Computed properties of SiPSe3 (P21/c)

SiPSe3 was built from SnPSe3 (P21/c) by replacing Sn by Si.

VASP relaxed the cell in PBE, with PBE PAW potentials (Si, P, Se), a 500 eV cutoff, Gaussian smearing of 0.02 eV. That geometry also served for the hybrid HSE06@PBE (GPAW). A copy was also relaxed with the machine-learned potential PET-OMAD-S.

Computing times, on virtual CPUs of a shared server
Method | k-points | One run
PBE (VASP) | 4×3×2 | not given
HSE06@PBE (GPAW) | 2×2×1 | 2 min on 4 CPUs
PET-OMAD-S | n/a | under 1 s on 1 CPU
One run is the wall time to compute the 20-atom cell from scratch, at fixed geometry with those k-points, plus any analysis of its bands, orbitals and charges, which differs between methods.

The HSE06@PBE k-mesh misses a band edge, which was reached by a step of 0.08 eV along the PBE bands. The formation energy's elemental references include orthorhombic P.

data_SiPSe3
_symmetry_space_group_name_H-M 'P21/c'
_symmetry_Int_Tables_number 14
_cell_length_a 6.608
_cell_length_b 8.298
_cell_length_c 11.77
_cell_angle_alpha 90
_cell_angle_beta 123.31
_cell_angle_gamma 90
loop_
_atom_site_label
_atom_site_fract_x
_atom_site_fract_y
_atom_site_fract_z
P1 0.4645 0.0911 0.4196
Se1 0.6739 0.4641 0.2791
Se2 0.2463 0.294 0.4238
Se3 0.837 0.3097 0.0032
Si1 0.1686 0.6859 0.2108

Si has 3 Se at 2.46 to 2.51 Å.

Property | Method and value
Band gap (eV) | PBE gives 1.33, HSE06@PBE gives 2.08
Formation energy (eV/atom) | PBE gives −0.021, PET-OMAD-S gives −0.028
Volume per atom (Å³) | PBE gives 26.97, PET-OMAD-S gives 23.45
Bulk modulus (GPa) | PET-OMAD-S gives 19
Harmonic-mean hole mass (m_e) | PBE gives 1.48

In PBE the gap is indirect; the valence edge is mainly Se p.

At 0 K, PET-OMAD-S finds no imaginary vibration in a supercell of 80 atoms.